Computed properties of IrRu2Ni (P3m1)

IrRu2Ni was modelled from IrCo2Ni (P3m1; itself made from Co by substitution) by replacing Co by Ru.

We optimised the atoms and lattice with plane-wave PBEsol in VASP, keeping the symmetry. For comparison we relaxed it with the machine-learned potential SevenNet-0.

Computing times, on virtual CPUs of a shared server
Method | k-points | One run
PBEsol (VASP) | 17×17×3 | 2.4 min on 6 CPUs
SevenNet-0 | n/a | under 1 s on 1 CPU
One run is the wall time to compute the 8-atom cell from scratch, at fixed geometry with those k-points, plus any analysis of its bands, orbitals and charges, which differs between methods.

The density of states is a broadened average over interpolated bands, and can be 20% or more from the value at the Fermi level itself. The properties listed below are for a state with no moment on Ni.

data_IrRu2Ni
_symmetry_space_group_name_H-M 'P3m1'
_symmetry_Int_Tables_number 156
_cell_length_a 2.677
_cell_length_b 2.677
_cell_length_c 16.649
_cell_angle_alpha 90
_cell_angle_beta 90
_cell_angle_gamma 120
loop_
_atom_site_label
_atom_site_fract_x
_atom_site_fract_y
_atom_site_fract_z
Ru1 0 0 0.0622
Ru2 0.3333 0.6667 0.4345
Ru3 0 0 0.5605
Ru4 0 0 0.8214
Ni1 0.3333 0.6667 0.1807
Ni2 0.3333 0.6667 0.9426
Ir1 0 0 0.3055
Ir2 0.3333 0.6667 0.6925

Method | Formation energy (eV/atom) | Volume per atom (Å³) | Bulk modulus (GPa) | Density of states at E_F (states/eV per atom)
PBEsol | 0.056 | 12.92 | n/a | 1.04
SevenNet-0 | 0.065 | 13.37 | 292 | n/a

It has no band gap in PBEsol, and the states at the Fermi level are mainly Ru d and Ni d.

At 0 K, SevenNet-0 finds no imaginary vibration at the zone centre. In PBEsol it is unstable against its elements.